Relaxed structures: In4P2AsSb

Hydrostatic pressure was applied to In4P2AsSb. The atoms and the lattice relaxed at each pressure.

In4P2AsSb (P-4m2), relaxed in PBEsol (VASP):
{"group": "P-4m2", "cell": {"a": 4.309, "c": 12.184}, "sites": [["As", "1c", 0.5, 0.5, 0.5], ["In", "2g", 0, 0.5, 0.1427], ["In", "2g", 0, 0.5, 0.6244], ["P", "2e", 0, 0, 0.2591], ["Sb", "1b", 0.5, 0.5, 0]]}

In4P2AsSb (P-4m2), relaxed in PBE (GPAW):
{"group": "P-4m2", "cell": {"a": 4.362, "c": 12.341}, "sites": [["As", "1c", 0.5, 0.5, 0.5], ["In", "2g", 0, 0.5, 0.1425], ["In", "2g", 0, 0.5, 0.6245], ["P", "2e", 0, 0, 0.259], ["Sb", "1b", 0.5, 0.5, 0]]}

In4P2AsSb (P-4m2), relaxed in PBE+D4 (CP2K):
{"group": "P-4m2", "cell": {"a": 4.335, "c": 12.247}, "sites": [["As", "1c", 0.5, 0.5, 0.5], ["In", "2g", 0, 0.5, 0.1427], ["In", "2g", 0, 0.5, 0.6247], ["P", "2e", 0, 0, 0.2589], ["Sb", "1b", 0.5, 0.5, 0]]}

In4P2AsSb (P-4m2), at 2 GPa, relaxed in PBEsol (VASP):
{"group": "P-4m2", "cell": {"a": 4.262, "c": 12.048}, "sites": [["As", "1c", 0.5, 0.5, 0.5], ["In", "2g", 0, 0.5, 0.143], ["In", "2g", 0, 0.5, 0.6244], ["P", "2e", 0, 0, 0.2592], ["Sb", "1b", 0.5, 0.5, 0]]}

In4P2AsSb (P-4m2), at 2 GPa, relaxed in PBE (GPAW):
{"group": "P-4m2", "cell": {"a": 4.31, "c": 12.193}, "sites": [["As", "1c", 0.5, 0.5, 0.5], ["In", "2g", 0, 0.5, 0.1427], ["In", "2g", 0, 0.5, 0.6245], ["P", "2e", 0, 0, 0.259], ["Sb", "1b", 0.5, 0.5, 0]]}

In4P2AsSb (P-4m2), at 2 GPa, relaxed in PBE+D4 (CP2K):
{"group": "P-4m2", "cell": {"a": 4.287, "c": 12.107}, "sites": [["As", "1c", 0.5, 0.5, 0.5], ["In", "2g", 0, 0.5, 0.143], ["In", "2g", 0, 0.5, 0.6247], ["P", "2e", 0, 0, 0.2591], ["Sb", "1b", 0.5, 0.5, 0]]}

In4P2AsSb (P-4m2), at 4 GPa, relaxed in PBEsol (VASP):
{"group": "P-4m2", "cell": {"a": 4.224, "c": 11.91}, "sites": [["As", "1c", 0.5, 0.5, 0.5], ["In", "2g", 0, 0.5, 0.143], ["In", "2g", 0, 0.5, 0.6245], ["P", "2e", 0, 0, 0.2593], ["Sb", "1b", 0.5, 0.5, 0]]}

In4P2AsSb (P-4m2), at 4 GPa, relaxed in PBE (GPAW):
{"group": "P-4m2", "cell": {"a": 4.266, "c": 12.058}, "sites": [["As", "1c", 0.5, 0.5, 0.5], ["In", "2g", 0, 0.5, 0.1428], ["In", "2g", 0, 0.5, 0.6246], ["P", "2e", 0, 0, 0.2591], ["Sb", "1b", 0.5, 0.5, 0]]}

In4P2AsSb (P-4m2), at 4 GPa, relaxed in PBE+D4 (CP2K):
{"group": "P-4m2", "cell": {"a": 4.247, "c": 11.973}, "sites": [["As", "1c", 0.5, 0.5, 0.5], ["In", "2g", 0, 0.5, 0.1431], ["In", "2g", 0, 0.5, 0.6247], ["P", "2e", 0, 0, 0.2592], ["Sb", "1b", 0.5, 0.5, 0]]}

In4P2AsSb (P-4m2), at 6 GPa, relaxed in PBEsol (VASP):
{"group": "P-4m2", "cell": {"a": 4.189, "c": 11.807}, "sites": [["As", "1c", 0.5, 0.5, 0.5], ["In", "2g", 0, 0.5, 0.1433], ["In", "2g", 0, 0.5, 0.6245], ["P", "2e", 0, 0, 0.2594], ["Sb", "1b", 0.5, 0.5, 0]]}

In4P2AsSb (P-4m2), at 6 GPa, relaxed in PBE (GPAW):
{"group": "P-4m2", "cell": {"a": 4.229, "c": 11.935}, "sites": [["As", "1c", 0.5, 0.5, 0.5], ["In", "2g", 0, 0.5, 0.1429], ["In", "2g", 0, 0.5, 0.6246], ["P", "2e", 0, 0, 0.2592], ["Sb", "1b", 0.5, 0.5, 0]]}

In4P2AsSb (P-4m2), at 6 GPa, relaxed in PBE+D4 (CP2K):
{"group": "P-4m2", "cell": {"a": 4.212, "c": 11.861}, "sites": [["As", "1c", 0.5, 0.5, 0.5], ["In", "2g", 0, 0.5, 0.1434], ["In", "2g", 0, 0.5, 0.6247], ["P", "2e", 0, 0, 0.2594], ["Sb", "1b", 0.5, 0.5, 0]]}

In4P2AsSb (P-4m2), at 8 GPa, relaxed in PBEsol (VASP):
{"group": "P-4m2", "cell": {"a": 4.158, "c": 11.71}, "sites": [["As", "1c", 0.5, 0.5, 0.5], ["In", "2g", 0, 0.5, 0.1434], ["In", "2g", 0, 0.5, 0.6245], ["P", "2e", 0, 0, 0.2594], ["Sb", "1b", 0.5, 0.5, 0]]}

In4P2AsSb (P-4m2), at 8 GPa, relaxed in PBE (GPAW):
{"group": "P-4m2", "cell": {"a": 4.195, "c": 11.834}, "sites": [["As", "1c", 0.5, 0.5, 0.5], ["In", "2g", 0, 0.5, 0.1431], ["In", "2g", 0, 0.5, 0.6247], ["P", "2e", 0, 0, 0.2592], ["Sb", "1b", 0.5, 0.5, 0]]}

In4P2AsSb (P-4m2), at 8 GPa, relaxed in r2SCAN (VASP):
{"group": "P-4m2", "cell": {"a": 4.177, "c": 11.783}, "sites": [["As", "1c", 0.5, 0.5, 0.5], ["In", "2g", 0, 0.5, 0.1434], ["In", "2g", 0, 0.5, 0.6243], ["P", "2e", 0, 0, 0.2596], ["Sb", "1b", 0.5, 0.5, 0]]}

In4P2AsSb (P-4m2), at 8 GPa, relaxed in PBE+D4 (CP2K):
{"group": "P-4m2", "cell": {"a": 4.181, "c": 11.765}, "sites": [["As", "1c", 0.5, 0.5, 0.5], ["In", "2g", 0, 0.5, 0.1436], ["In", "2g", 0, 0.5, 0.6247], ["P", "2e", 0, 0, 0.2594], ["Sb", "1b", 0.5, 0.5, 0]]}
